Trigonal Sc5SeP4 from first principles

Sc5SeP4 was modelled from Sc5SeS4 (R-3m) by replacing S by P.

How was it computed?
The DFT code relaxed the cell in r2SCAN, with the DFT code's soft PAW datasets, plane waves to 500 eV, Gaussian smearing of 0.1 eV. A copy was also relaxed with PBEsol and the machine-learned potential MACE-MPA-0.

Computing times, on virtual CPUs of a shared Intel Xeon server
Method | k-points | One run
r2SCAN | 9×9×9 | 3.1 min on 1 CPU
PBEsol | 9×9×9 | 2 min on 1 CPU
r2SCAN+D3(BJ)-ATM | 9×9×9 | 2.5 min on 1 CPU
HSE06 | 9×9×9 | 91 s on 16 CPUs
MACE-MPA-0 | n/a | under 1 s on 1 CPU
One run is the wall time to compute the 10-atom cell from scratch, at fixed geometry with those k-points, plus any analysis of its bands, orbitals and charges, which differs between methods.

The formation energy's elemental references include orthorhombic P. The density of states is a broadened average over interpolated bands, and can be 20% or more from the value at the Fermi level itself.

Where are the atoms?
data_Sc5SeP4
_symmetry_space_group_name_H-M 'R-3m'
_symmetry_Int_Tables_number 166
_cell_length_a 3.778
_cell_length_b 3.778
_cell_length_c 46.409
_cell_angle_alpha 90
_cell_angle_beta 90
_cell_angle_gamma 120
loop_
_atom_site_label
_atom_site_fract_x
_atom_site_fract_y
_atom_site_fract_z
P1 0 0 0.0988
P2 0 0 0.3005
Sc1 0 0 0
Sc2 0 0 0.2043
Sc3 0 0 0.3981
Se1 0 0 0.5

What does the calculation predict?
Property | r2SCAN | PBEsol | MACE-MPA-0
Formation energy (eV/atom) | −1.789 | −1.632 | −1.572
Volume per atom (Å³) | 19.12 | 18.42 | 19.10
Bulk modulus (GPa) | 99 | 100 | 88
Density of states at E_F (states/eV per atom) | 0.22 | 0.21 | n/a
Shear modulus (GPa) | 69 | 67 | 68
Debye temperature from elasticity (K) | 530 | 519 | 526
Highest phonon at Γ (cm⁻¹) | n/a | 350 | 339

It has no band gap in r2SCAN, and the states at the Fermi level are mainly Sc d. It has none in HSE06 either.

What is known of its stability?
At 0 K, PBEsol finds no imaginary vibration at the zone centre.